Relaxed structures: Ba2TiRuO6

In Ba2TiRuO6, one Ti atom in 4 was replaced by V, Zr or Ta. All runs used one cell of 40 atoms, in which the atoms and the lattice relaxed.

V substituting for Ti in Ba2TiRuO6 (Fm-3m), 1 in 4, spin-polarized, relaxed in PBEsol:
{"group": "Pm-3m", "cell": {"a": 7.919}, "sites": [["Ba", "8g", 0.2505, 0.2505, 0.2505], ["O", "6e", 0, 0, 0.2508], ["O", "6f", 0.2552, 0.5, 0.5], ["O", "12h", 0, 0.2484, 0.5], ["Ru", "1a", 0, 0, 0], ["Ru", "3c", 0, 0.5, 0.5], ["Ti", "3d", 0, 0, 0.5], ["V", "1b", 0.5, 0.5, 0.5]]}

Zr substituting for Ti in Ba2TiRuO6 (Fm-3m), 1 in 4, spin-polarized, relaxed in PBEsol:
{"group": "Pm-3m", "cell": {"a": 7.991}, "sites": [["Ba", "8g", 0.2473, 0.2473, 0.2473], ["O", "6e", 0, 0, 0.2513], ["O", "6f", 0.2434, 0.5, 0.5], ["O", "12h", 0, 0.2486, 0.5], ["Ru", "1a", 0, 0, 0], ["Ru", "3c", 0, 0.5, 0.5], ["Ti", "3d", 0, 0, 0.5], ["Zr", "1b", 0.5, 0.5, 0.5]]}

Ta substituting for Ti in Ba2TiRuO6 (Fm-3m), 1 in 4, spin-polarized, relaxed in PBEsol:
{"group": "Pm-3m", "cell": {"a": 7.966}, "sites": [["Ba", "8g", 0.2469, 0.2469, 0.2469], ["O", "6e", 0, 0, 0.2518], ["O", "6f", 0.2514, 0.5, 0.5], ["O", "12h", 0, 0.2487, 0.5], ["Ru", "1a", 0, 0, 0], ["Ru", "3c", 0, 0.5, 0.5], ["Ta", "1b", 0.5, 0.5, 0.5], ["Ti", "3d", 0, 0, 0.5]]}
